Relaxed structures: BaSe2S

In BaSe2S, every S atom was replaced by O or Te. Each began in the structure of BaSe2S, and the atoms and the lattice relaxed within its symmetry.

BaSe2S (Cc), relaxed in r2SCAN (VASP) (doubtful: it relaxed to a cell whose proportions differ from the given one's by over 8%):
{"group": "Cc", "cell": {"a": 11.285, "b": 5.751, "c": 8.583, "beta": 103.02}, "sites": [["Ba", "4a", 0.4992, 0.3474, 0.4999], ["S", "4a", 0.2477, 0.161, 0.5966], ["Se", "4a", 0.0984, 0.3549, 0.6802], ["Se", "4a", 0.4022, 0.1497, 0.8143]]}

BaSe2S (Cc), relaxed in LDA (SIESTA) (doubtful: it relaxed to a cell whose proportions differ from the given one's by over 8%):
{"group": "Cc", "cell": {"a": 10.625, "b": 6.19, "c": 7.344, "beta": 107.67}, "sites": [["Ba", "4a", 0.4839, 0.3414, 0.4553], ["S", "4a", 0.2726, 0.34, 0.9886], ["Se", "4a", 0.0959, 0.3643, 0.6352], ["Se", "4a", 0.4001, 0.149, 0.8299]]}

BaSe2Te (Cc), relaxed in LDA (GPAW) (doubtful: it relaxed to a cell whose proportions differ from the given one's by over 8%):
{"group": "Cc", "cell": {"a": 12.029, "b": 6.081, "c": 7.44, "beta": 107.08}, "sites": [["Ba", "4a", 0.0093, 0.1749, 0.0319], ["Se", "4a", 0.091, 0.3348, 0.6693], ["Se", "4a", 0.4114, 0.1558, 0.8698], ["Te", "4a", 0.2358, 0.1344, 0.5199]]}

BaSe2Te (Cc), relaxed in r2SCAN (VASP) (doubtful: it relaxed to a cell whose proportions differ from the given one's by over 8%):
{"group": "Cc", "cell": {"a": 13.163, "b": 5.659, "c": 8.398, "beta": 101.93}, "sites": [["Ba", "4a", 0.0017, 0.18, 0.0044], ["Se", "4a", 0.0973, 0.3271, 0.6801], ["Se", "4a", 0.4002, 0.1698, 0.8252], ["Te", "4a", 0.2484, 0.131, 0.5814]]}

BaSe2Te (Cc), relaxed in HSE06 (our DFT code) (doubtful: it relaxed to a cell whose proportions differ from the given one's by over 8%):
{"group": "Cc", "cell": {"a": 13.104, "b": 5.66, "c": 8.465, "beta": 101.66}, "sites": [["Ba", "4a", 0.0018, 0.1807, 0.0042], ["Se", "4a", 0.0963, 0.3249, 0.6787], ["Se", "4a", 0.4005, 0.1691, 0.8233], ["Te", "4a", 0.2489, 0.1317, 0.5848]]}
